Crystal record: AuAgNi2In (R3m)

AuAgNi2In was derived from AuAgCu2In (R3m; itself made from Ag4In by substitution) by replacing Cu by Ni.

VASP relaxed the cell in r2SCAN, with PBE PAW potentials (Ni, Ag, In_d, Au), a 500 eV cutoff, Gaussian smearing of 0.1 eV. A copy was also relaxed with PBEsol (VASP), the machine-learned potential MACE-MPA-0 and OFR2 (VASP).

Computing times, on virtual CPUs of a shared Intel Xeon server
Method | k-points | One run
r2SCAN (VASP) | 13×13×13 | not given
PBEsol (VASP) | 13×13×13 | not given
OFR2 (VASP) | 13×13×13 | not given
MACE-MPA-0 | n/a | under 1 s on 1 CPU
PBEsol+DMFT (w2dynamics) | 14×14×14 | 20 min on 8 CPUs
One run is the wall time to compute the 5-atom cell from scratch, at fixed geometry with those k-points, plus any analysis of its bands, orbitals and charges, which differs between methods. DMFT's k-points and times are for primitive cells, which can have fewer atoms, and one run covers its bands and all the iterations of its loop.

A machine-learned potential finds that this structure, once disturbed, distorts and gains at least 162 meV per atom. The properties listed below are for a state with no moment on Ni. OFR2 is an orbital-free form of r2SCAN, made for metals, which takes the density's Laplacian in place of the kinetic energy density. The density of states is a broadened average over interpolated bands, and can be 20% or more from the value at the Fermi level itself.

The crystal is trigonal (R3m). Its primitive cell in extended XYZ format, in Å:
5
Lattice="1.4578 2.525 0 -1.4578 2.525 0 0 -1.6833 10.6634" pbc="T T T"
Ni 0 1.683 2.222
Ni 0 0 6.292
Ag 0 1.683 8.349
In 0 0 0.195
Au 0 3.367 4.269

Property | r2SCAN | PBEsol | MACE-MPA-0 | OFR2
Formation energy (eV/atom) | 0.241 | 0.204 | 0.222 | 0.220
Volume per atom (Å³) | 15.70 | 15.27 | 16.25 | 15.36
Bulk modulus (GPa) | n/a | n/a | 100 | n/a
Density of states at E_F (states/eV per atom) | 0.85 | 0.89 | n/a | 0.89

It has no band gap in r2SCAN, and the states at the Fermi level are mainly Ni d. The hybrid HSE06 in the program VASP has no result, as it failed a test of convergence. Dynamical mean-field theory (PBEsol+DMFT in w2dynamics; U = 8.5 eV and J = 0.93 eV on Ni d) describes the paramagnet at 600 K. Such results depend on U and J. The paramagnet is a Fermi liquid. It has a mass enhancement of 2.4 and no large unscreened d moment.

At 0 K, MACE-MPA-0 finds it unstable, with imaginary vibration in a supercell of 80 atoms (down to 70i cm⁻¹). In r2SCAN it is unstable against its elements.